Y4GaAlN6 (C2/m)

Y4GaAlN6 was derived from Y5ScN6 (C2/m) by replacing 20% of the Y by Ga in an ordered pattern, then replacing Sc by Al.

How was it computed?
VASP relaxed the cell in HSE06, with PBE PAW potentials (N, Al, Ga_d, Y_sv), a 520 eV cutoff, Gaussian smearing of 0.02 eV, 25% exact exchange screened at 0.2 1/Å, and energies, forces and stresses corrected to twice the k-points along each axis by r2SCAN's change. That geometry also served for G0W0@r2SCAN (VASP).

Computing times, on virtual CPUs of a shared Intel Xeon server
Method | k-points | One run
HSE06 (VASP) | 3×3×3 | 12 min on 16 CPUs
r2SCAN (VASP) | 6×6×5 | 4.1 min on 4 CPUs
MS2 (VASP) | 6×6×5 | 9.4 min on 2 CPUs
mBEEF (VASP) | 6×6×5 | 5.6 min on 2 CPUs
G0W0@r2SCAN (VASP) | 3×3×2 | 9.2 min on 16 CPUs
evGW0@r2SCAN (VASP) | 3×3×2 | 13 min on 16 CPUs
One run is the wall time to compute the 12-atom cell from scratch, at fixed geometry with those k-points, plus any analysis of its bands, orbitals and charges, which differs between methods. Semilocal runs correct the energies, forces and stresses of HSE06 (VASP) for a coarse k-mesh, and a single run's time leaves them out.

A machine-learned potential finds that this structure, once disturbed, distorts and gains at least 28 meV per atom. The G0W0@r2SCAN k-mesh misses a band edge, which was reached by a step of 0.54 eV along the r2SCAN bands. The HSE06 k-mesh is coarse, which can put its gap about 0.05 eV off.

What does the calculation predict?
Property | HSE06 | G0W0@r2SCAN
Band gap (eV) | 1.90 | 1.69
Formation energy (eV/atom) | −1.309 | n/a
Volume per atom (Å³) | 12.77 | n/a

In HSE06 the gap is indirect; the valence edge is mainly N p. The self-consistent evGW0@r2SCAN in the program VASP gives a band gap of 1.68 eV. Local-orbital PBEsol in the program SIESTA disagrees on the band gap, giving 0.71 eV. PBEsol in the program VASP disagrees on the band gap, giving 0.76 eV.

What is known of its stability?
At 0 K, the machine-learned potential PET-OMat-S finds it unstable, with imaginary vibration at the zone centre (down to 146i cm⁻¹).

Where are the atoms?
The crystal is monoclinic (C2/m). Its primitive cell in extended XYZ format, in Å:
12
Lattice="2.9091 -4.87 -0.057 2.9091 4.87 -0.057 -2.0449 0 5.4499" pbc="T T T"
N 0.094 0 3.927
N 3.679 0 1.409
N 2.834 -1.475 4.013
N 0.94 1.475 1.323
N 0.94 -1.475 1.323
N 2.834 1.475 4.013
Al 1.887 0 2.668
Ga 0 0 0
Y 2.909 -1.609 -0.057
Y 2.909 1.609 -0.057
Y 1.887 -3.262 2.668
Y 1.887 3.262 2.668